Relaxed structures: ZnGeN2

Films of ZnGeN2 with (100) faces were cut to different thicknesses. Each has the bulk's composition, and bare surfaces. The in-plane lattice was held at the bulk's, and all atoms relaxed.

ZnGeN2 (Pna21), relaxed in LDA (GPAW):
{"group": "Pna2_1", "cell": {"a": 5.402, "b": 6.34, "c": 5.143}, "sites": [["Ge", "4a", 0.0783, 0.1254, 0.0002], ["N", "4a", 0.0693, 0.1134, 0.3621], ["N", "4a", 0.0947, 0.637, 0.3885], ["Zn", "4a", 0.084, 0.6247, 0.0002]]}

The (100) surface of ZnGeN2 (Pna21), 5.4 Å film, relaxed in LDA (GPAW):
16
Lattice="6.3399 0 0 0 5.1431 0 0 0 16.7432" pbc="T T F"
N 5.506 0.625 6.471
N 2.408 0.757 6.69
Zn 5.55 2.437 6.845
Ge 2.385 2.495 6.992
Zn 0.754 5.082 7.142
Ge 4.007 0.052 7.224
N 3.92 3.359 7.202
N 0.83 3.185 7.589
N 4 0.613 9.154
N 0.75 0.787 9.541
Ge 0.837 2.624 9.519
Zn 3.924 2.51 9.601
Ge 5.555 5.066 9.752
Zn 2.38 5.008 9.898
N 5.578 3.328 10.054
N 2.336 3.196 10.272

The (100) surface of ZnGeN2 (Pna21), 8.1 Å film, relaxed in LDA (GPAW):
24
Lattice="6.3399 0 0 0 5.1431 0 0 0 19.4455" pbc="T T F"
N 5.521 0.593 6.474
N 2.448 0.726 6.713
Zn 5.573 2.417 6.797
Ge 2.422 2.473 6.916
Zn 0.76 0.011 7.331
Ge 4.055 0.056 7.33
N 3.946 3.329 7.344
N 0.876 3.191 7.55
N 4.019 0.579 9.195
Zn 3.966 2.565 9.341
N 0.735 0.738 9.358
Ge 0.796 2.593 9.37
Ge 5.544 0.021 10.076
N 5.605 3.309 10.088
Zn 2.374 5.137 10.105
N 2.321 3.151 10.25
N 5.464 0.62 11.895
N 2.394 0.757 12.101
Ge 2.285 2.628 12.116
Zn 5.58 2.582 12.115
Ge 3.918 5.045 12.53
Zn 0.767 4.988 12.648
N 3.892 3.298 12.733
N 0.819 3.164 12.972

The (100) surface of ZnGeN2 (Pna21), 10.8 Å film, relaxed in LDA (GPAW):
32
Lattice="6.3399 0 0 0 5.1431 0 0 0 22.1478" pbc="T T F"
N 5.507 0.583 6.465
N 2.434 0.721 6.722
Zn 5.557 2.409 6.781
Ge 2.409 2.467 6.914
Ge 4.047 0.056 7.34
Zn 0.741 0.013 7.352
N 3.933 3.325 7.353
N 0.859 3.187 7.545
N 4.013 0.574 9.199
Ge 0.77 2.572 9.35
Zn 3.957 2.561 9.319
N 0.711 0.724 9.358
Zn 2.37 0.014 10.14
Ge 5.523 0.027 10.123
N 5.596 3.302 10.101
N 2.292 3.16 10.236
N 5.461 0.589 11.912
N 2.426 0.731 12.047
Ge 2.353 2.598 12.025
Zn 5.54 2.585 12.007
Ge 3.94 0.001 12.798
N 3.881 3.295 12.79
Zn 0.787 5.133 12.828
N 0.843 3.145 12.949
N 4.029 0.616 14.602
N 0.763 0.753 14.795
Ge 0.877 2.628 14.808
Zn 3.911 2.585 14.796
Ge 5.579 5.039 15.234
N 5.604 3.292 15.426
Zn 2.387 4.98 15.367
N 2.337 3.155 15.683

The (100) surface of ZnGeN2 (Pna21), 13.5 Å film, relaxed in LDA (GPAW):
40
Lattice="6.3399 0 0 0 5.1431 0 0 0 24.8502" pbc="T T F"
N 5.521 0.58 6.464
N 2.446 0.718 6.722
Zn 5.571 2.405 6.778
Ge 2.422 2.464 6.915
Ge 4.061 0.054 7.34
Zn 0.754 0.011 7.356
N 3.946 3.322 7.351
N 0.872 3.185 7.547
N 4.025 0.57 9.196
Ge 0.783 2.568 9.349
Zn 3.972 2.557 9.312
N 0.723 0.72 9.361
Ge 5.532 0.028 10.129
N 5.61 3.301 10.104
Zn 2.385 0.014 10.152
N 2.307 3.158 10.233
N 5.469 0.585 11.914
N 2.45 0.72 12.049
Ge 2.378 2.58 12.009
Zn 5.549 2.581 11.992
Ge 3.962 0.008 12.841
N 3.89 3.291 12.801
Zn 0.791 0.009 12.859
N 0.871 3.156 12.937
N 4.033 0.586 14.617
N 0.73 0.729 14.746
Ge 0.807 2.599 14.721
Zn 3.955 2.585 14.698
N 5.617 3.292 15.489
Zn 2.368 5.129 15.538
Ge 5.556 5.139 15.501
N 2.315 3.141 15.654
N 5.468 0.613 17.304
N 2.394 0.75 17.499
Ge 2.279 2.626 17.51
Zn 5.586 2.583 17.494
Ge 3.918 5.035 17.935
N 3.894 3.289 18.128
Zn 0.769 4.977 18.072
N 0.819 3.151 18.387
